Relaxed structures: AlB3N4

A uniaxial stress strained AlB3N4 along [110]. Positive strain is tensile. The atoms and the rest of the lattice relaxed, so that the only stress is the imposed one.

AlB3N4 (P-43m), -0.5% uniaxial strain along [110], relaxed in r2SCAN (VASP):
{"group": "Cmm2", "cell": {"a": 5.38, "b": 5.408, "c": 3.829}, "sites": [["Al", "2b", 0, 0.5, 0.5011], ["B", "2a", 0, 0, 0.4994], ["B", "4c", 0.25, 0.25, 0.9999], ["N", "4d", 0.2322, 0, 0.2318], ["N", "4e", 0, 0.232, 0.768]]}

AlB3N4 (P-43m), -0.5% uniaxial strain along [110], relaxed in PBEsol (Quantum ESPRESSO):
{"group": "Cmm2", "cell": {"a": 5.376, "b": 5.404, "c": 3.827}, "sites": [["Al", "2b", 0, 0.5, 0.5011], ["B", "2a", 0, 0, 0.4995], ["B", "4c", 0.25, 0.25, 0], ["N", "4d", 0.2313, 0, 0.2308], ["N", "4e", 0, 0.231, 0.7689]]}

AlB3N4 (P-43m), -1% uniaxial strain along [110], relaxed in r2SCAN (VASP):
{"group": "Cmm2", "cell": {"a": 5.353, "b": 5.409, "c": 3.836}, "sites": [["Al", "2b", 0, 0.5, 0.5021], ["B", "2a", 0, 0, 0.4989], ["B", "4c", 0.25, 0.25, 0.9998], ["N", "4d", 0.2324, 0, 0.2316], ["N", "4e", 0, 0.2319, 0.7681]]}

AlB3N4 (P-43m), -1% uniaxial strain along [110], relaxed in PBEsol (Quantum ESPRESSO):
{"group": "Cmm2", "cell": {"a": 5.349, "b": 5.405, "c": 3.833}, "sites": [["Al", "2b", 0, 0.5, 0.5022], ["B", "2a", 0, 0, 0.499], ["B", "4c", 0.25, 0.25, 0.9999], ["N", "4d", 0.2315, 0, 0.2306], ["N", "4e", 0, 0.2309, 0.7689]]}

AlB3N4 (P-43m), -1.5% uniaxial strain along [110], relaxed in r2SCAN (VASP):
{"group": "Cmm2", "cell": {"a": 5.326, "b": 5.41, "c": 3.842}, "sites": [["Al", "2b", 0, 0.5, 0.5032], ["B", "2a", 0, 0, 0.4983], ["B", "4c", 0.25, 0.25, 0.9998], ["N", "4d", 0.2325, 0, 0.2314], ["N", "4e", 0, 0.2318, 0.7681]]}

AlB3N4 (P-43m), -1.5% uniaxial strain along [110], relaxed in PBEsol (Quantum ESPRESSO):
{"group": "Cmm2", "cell": {"a": 5.322, "b": 5.405, "c": 3.84}, "sites": [["Al", "2b", 0, 0.5, 0.5033], ["B", "2a", 0, 0, 0.4985], ["B", "4c", 0.25, 0.25, 0.9999], ["N", "4d", 0.2317, 0, 0.2303], ["N", "4e", 0, 0.2307, 0.7689]]}

AlB3N4 (P-43m), -1.5% uniaxial strain along [110], other dimensions held, relaxed in r2SCAN (VASP):
{"group": "Cmm2", "cell": {"a": 5.326, "b": 5.407, "c": 3.823}, "sites": [["Al", "2b", 0, 0.5, 0.5032], ["B", "2a", 0, 0, 0.4984], ["B", "4c", 0.25, 0.25, 0.9998], ["N", "4d", 0.2324, 0, 0.2314], ["N", "4e", 0, 0.2316, 0.768]]}

AlB3N4 (P-43m), -1.5% uniaxial strain along [110], other dimensions held, relaxed in PBEsol (Quantum ESPRESSO):
{"group": "Cmm2", "cell": {"a": 5.322, "b": 5.403, "c": 3.82}, "sites": [["Al", "2b", 0, 0.5, 0.5033], ["B", "2a", 0, 0, 0.4986], ["B", "4c", 0.25, 0.25, 0.9999], ["N", "4d", 0.2316, 0, 0.2303], ["N", "4e", 0, 0.2306, 0.7688]]}
